Sc4TeS (Imma)

This crystal was modelled from Sc2S (P4/nmm) by replacing 50% of the S by Te in an ordered pattern.

The geometry is from PBEsol (VASP, 450 eV cutoff) under symmetry constraints. Single-point runs followed with v2-sregTM (VASP).

Computing times, on virtual CPUs of a shared AMD EPYC server
Method | k-points | One run
PBEsol (VASP) | 6×6×6 | 2.9 min on 4 CPUs
v2-sregTM (VASP) | 6×6×6 | 3.4 min on 6 CPUs
One run is the wall time to compute the 12-atom cell from scratch, at fixed geometry with those k-points, plus any analysis of its bands, orbitals and charges, which differs between methods.

A machine-learned potential finds that this structure, once disturbed, distorts and gains at least 15 meV per atom. The formation energy's elemental references include the S8 molecule. v2-sregTM is a simplified and regularised form of Tao and Mo's meta-GGA. The density of states is a broadened average over interpolated bands, and can be 20% or more from the value at the Fermi level itself.

Property | Method and value
Formation energy (eV/atom) | PBEsol gives −0.925
Volume per atom (Å³) | PBEsol gives 22.24
Density of states within 0.4 eV of E_F (states/eV per atom) | PBEsol gives 0.90, v2-sregTM gives 0.81

It has no band gap in PBEsol, and the states at the Fermi level are mainly Sc d. r2SCAN in the program VASP has no result, as it relaxes the crystal to another structure. The machine-learned potential PET-MAD-S 1.6 has no result, as it relaxes the crystal to another structure.

The crystal is orthorhombic (Imma). Its primitive cell in fractional coordinates:
a, b, c = 5.383, 5.449, 9.873 Å; α, β, γ = 106.02°, 105.82°, 90°
S 0.9323 0.9323 0.3645
S 0.5677 0.0677 0.6355
Te 0.4439 0.4439 0.3879
Te 0.0561 0.5561 0.6121
Sc 0.7935 0.7935 0.087
Sc 0.2856 0.2856 0.0712
Sc 0.7065 0.2065 0.913
Sc 0.2144 0.7144 0.9288
Sc 0.0878 0.0878 0.6755
Sc 0.607 0.607 0.714
Sc 0.4122 0.9122 0.3245
Sc 0.893 0.393 0.286